Relaxed structures: Hf2Zr3O10

Shear strain was applied to Hf2Zr3O10 between [001] and [010]. The strain is the decrease of the right angle between them, in hundredths of a radian. Indices refer to the conventional cell of the ordered crystal (C2/m). On the cubic axes of the simpler crystal in which Zr and Hf aren't told apart, [001] is of the type <310> and [010] is of the type <100>. Only the atoms relaxed in the strained cells.

Hf2Zr3O10 (C2/m), relaxed in r2SCAN (VASP):
{"group": "C2/m", "cell": {"a": 11.333, "b": 5.068, "c": 8.013, "beta": 135.0}, "sites": [["Hf", "4i", 0.1998, 0, 0.8003], ["O", "4h", 0, 0.2469, 0.5], ["O", "8j", 0.1016, 0.25, 0.9006], ["O", "8j", 0.2003, 0.2515, 0.2989], ["Zr", "2a", 0, 0, 0], ["Zr", "4i", 0.0995, 0.5, 0.3998]]}

Hf2Zr3O10 (C2/m), +1.5% shear strain between [001] and [010], relaxed in r2SCAN (VASP):
{"group": "P-1", "cell": {"a": 5.069, "b": 6.183, "c": 6.183, "alpha": 80.8, "beta": 66.41, "gamma": 66.41}, "sites": [["Hf", "2i", 0.3996, 0.4006, 0.8003], ["O", "2i", 0.0486, 0.3036, 0.0993], ["O", "2i", 0.1532, 0.8974, 0.2991], ["O", "2i", 0.2526, 0.501, 0.5], ["O", "2i", 0.3506, 0.1008, 0.7012], ["O", "2i", 0.4507, 0.6982, 0.9004], ["Zr", "1a", 0, 0, 0], ["Zr", "2i", 0.1997, 0.2008, 0.3998]]}

Hf2Zr3O10 (C2/m), +1.5% shear strain between [001] and [010], relaxed in PBEsol (VASP):
{"group": "P-1", "cell": {"a": 5.048, "b": 6.158, "c": 6.159, "alpha": 80.79, "beta": 66.41, "gamma": 66.41}, "sites": [["Hf", "2i", 0.3996, 0.8003, 0.4005], ["O", "2i", 0.0486, 0.0993, 0.3034], ["O", "2i", 0.1529, 0.2993, 0.8975], ["O", "2i", 0.2522, 0.4999, 0.5011], ["O", "2i", 0.3506, 0.7011, 0.1005], ["O", "2i", 0.4505, 0.9004, 0.6987], ["Zr", "1a", 0, 0, 0], ["Zr", "2i", 0.1998, 0.3999, 0.2007]]}

Hf2Zr3O10 (C2/m), +3% shear strain between [001] and [010], relaxed in r2SCAN (VASP):
{"group": "P-1", "cell": {"a": 5.069, "b": 6.159, "c": 6.159, "alpha": 81.18, "beta": 66.92, "gamma": 66.92}, "sites": [["Hf", "2i", 0.3995, 0.4006, 0.8003], ["O", "2i", 0.0483, 0.3045, 0.0991], ["O", "2i", 0.1534, 0.8965, 0.2993], ["O", "2i", 0.2522, 0.502, 0.5], ["O", "2i", 0.351, 0.0999, 0.7014], ["O", "2i", 0.4504, 0.6991, 0.9003], ["Zr", "1a", 0, 0, 0], ["Zr", "2i", 0.1998, 0.2008, 0.3998]]}

Hf2Zr3O10 (C2/m), +3% shear strain between [001] and [010], relaxed in PBEsol (VASP):
{"group": "P-1", "cell": {"a": 5.049, "b": 6.134, "c": 6.134, "alpha": 81.18, "beta": 66.92, "gamma": 66.92}, "sites": [["Hf", "2i", 0.3996, 0.8003, 0.4005], ["O", "2i", 0.0483, 0.0992, 0.3044], ["O", "2i", 0.1532, 0.2994, 0.8965], ["O", "2i", 0.2518, 0.4998, 0.5022], ["O", "2i", 0.3509, 0.7012, 0.0995], ["O", "2i", 0.4502, 0.9002, 0.6997], ["Zr", "1a", 0, 0, 0], ["Zr", "2i", 0.1998, 0.3999, 0.2007]]}

Hf2Zr3O10 (C2/m), +4.5% shear strain between [001] and [010], relaxed in r2SCAN (VASP):
{"group": "P-1", "cell": {"a": 5.07, "b": 6.134, "c": 6.134, "alpha": 81.57, "beta": 67.43, "gamma": 67.43}, "sites": [["Hf", "2i", 0.3995, 0.4006, 0.8003], ["O", "2i", 0.0481, 0.3054, 0.0989], ["O", "2i", 0.1535, 0.8955, 0.2994], ["O", "2i", 0.2519, 0.503, 0.5], ["O", "2i", 0.3513, 0.099, 0.7015], ["O", "2i", 0.4502, 0.7, 0.9001], ["Zr", "1a", 0, 0, 0], ["Zr", "2i", 0.1998, 0.2008, 0.3998]]}

Hf2Zr3O10 (C2/m), +4.5% shear strain between [001] and [010], relaxed in PBEsol (VASP):
{"group": "P-1", "cell": {"a": 5.05, "b": 6.11, "c": 6.11, "alpha": 81.57, "beta": 67.43, "gamma": 67.43}, "sites": [["Hf", "2i", 0.3996, 0.8003, 0.4005], ["O", "2i", 0.0479, 0.099, 0.3054], ["O", "2i", 0.1535, 0.2996, 0.8956], ["O", "2i", 0.2515, 0.4997, 0.5033], ["O", "2i", 0.3512, 0.7014, 0.0985], ["O", "2i", 0.45, 0.9001, 0.7008], ["Zr", "1a", 0, 0, 0], ["Zr", "2i", 0.1998, 0.3999, 0.2007]]}
